Crystal record: MgIn2S4 (P63mc)

This crystal was modelled from ZnIn2S4 (P63mc) by replacing Zn by Mg.

Method
Structure relaxed by rev-vdW-DF2 in the program VASP. Also run on that structure: the hybrid HSE06@PBE (GPAW) and r2SCAN+rVV10 (VASP).

Computing times, on virtual CPUs of a shared Intel Xeon server
Method | k-points | One run
rev-vdW-DF2 (VASP) | 9×9×1 | not given
r2SCAN+rVV10 (VASP) | 9×9×1 | not given
HSE06@PBE (GPAW) | 5×5×1 | 3.4 min on 4 CPUs
One run is the wall time to compute the 14-atom cell from scratch, at fixed geometry with those k-points, plus any analysis of its bands, orbitals and charges, which differs between methods.

The formation energy's elemental references include the S8 molecule.

Structure
data_MgIn2S4
_symmetry_space_group_name_H-M 'P63mc'
_symmetry_Int_Tables_number 186
_cell_length_a 3.995
_cell_length_b 3.995
_cell_length_c 24.062
_cell_angle_alpha 90
_cell_angle_beta 90
_cell_angle_gamma 120
loop_
_atom_site_label
_atom_site_fract_x
_atom_site_fract_y
_atom_site_fract_z
S1 0.3333 0.6667 0.0598
S2 0.6667 0.3333 0.3065
S3 0 0 0.1935
S4 0 0 0.45
Mg1 0 0 0.0848
In1 0.6667 0.3333 0.4098
In2 0.3333 0.6667 0.2452

Mg has 4 S at 2.38 to 2.62 Å.

Properties
Property | Method and value
Band gap (eV) | rev-vdW-DF2 gives 0.49, HSE06@PBE gives 1.37, r2SCAN+rVV10 gives 0.86
Formation energy (eV/atom) | rev-vdW-DF2 gives −0.858
Volume per atom (Å³) | rev-vdW-DF2 gives 23.76
Harmonic-mean electron mass (m_e) | rev-vdW-DF2 gives 0.147
Harmonic-mean hole mass (m_e) | rev-vdW-DF2 gives 1.55

In rev-vdW-DF2 the gap is indirect; the valence edge is mainly S p; the conduction edge is mainly In s and S p. Local-orbital vdW-DF in the program SIESTA disagrees on the volume per atom, giving 25.69 Å³.

Experiment
A sample of this composition has been made, with a cell that fits Fd-3m (quoted by Brik et al., 2014).